Relaxed structures: Sc4RhCo3

In Sc4RhCo3, every Sc atom was replaced by Ti or Zr. Each began in the structure of Sc4RhCo3, and the atoms and the lattice relaxed within its symmetry.

Sc4RhCo3 (P4/mmm), relaxed in r2SCAN (VASP):
{"group": "P4/mmm", "cell": {"a": 3.138, "c": 12.499}, "sites": [["Co", "1c", 0.5, 0.5, 0], ["Co", "2h", 0.5, 0.5, 0.2467], ["Rh", "1d", 0.5, 0.5, 0.5], ["Sc", "2g", 0, 0, 0.1231], ["Sc", "2g", 0, 0, 0.3696]]}

Ti4RhCo3 (P4/mmm), spin-polarized, relaxed in PBEsol (VASP):
{"group": "P4/mmm", "cell": {"a": 2.917, "c": 12.283}, "sites": [["Co", "1c", 0.5, 0.5, 0], ["Co", "2h", 0.5, 0.5, 0.2408], ["Rh", "1d", 0.5, 0.5, 0.5], ["Ti", "2g", 0, 0, 0.1211], ["Ti", "2g", 0, 0, 0.3638]]}

Zr4RhCo3 (P4/mmm), relaxed in PBEsol (VASP):
{"group": "P4/mmm", "cell": {"a": 3.139, "c": 12.879}, "sites": [["Co", "1c", 0.5, 0.5, 0], ["Co", "2h", 0.5, 0.5, 0.2444], ["Rh", "1d", 0.5, 0.5, 0.5], ["Zr", "2g", 0, 0, 0.1216], ["Zr", "2g", 0, 0, 0.3655]]}

Ti4RhCo3 (P4/mmm), held on the lattice of Sc4RhCo3, spin-polarized, relaxed in r2SCAN (VASP):
{"group": "P4/mmm", "cell": {"a": 3.138, "c": 12.5}, "sites": [["Co", "1c", 0.5, 0.5, 0], ["Co", "2h", 0.5, 0.5, 0.249], ["Rh", "1d", 0.5, 0.5, 0.5], ["Ti", "2g", 0, 0, 0.1239], ["Ti", "2g", 0, 0, 0.3695]]}

Ti4RhCo3 (P4/mmm), held on the lattice of Sc4RhCo3, spin-polarized, relaxed in PBEsol (VASP):
{"group": "P4/mmm", "cell": {"a": 3.108, "c": 12.381}, "sites": [["Co", "1c", 0.5, 0.5, 0], ["Co", "2h", 0.5, 0.5, 0.2483], ["Rh", "1d", 0.5, 0.5, 0.5], ["Ti", "2g", 0, 0, 0.1226], ["Ti", "2g", 0, 0, 0.3674]]}
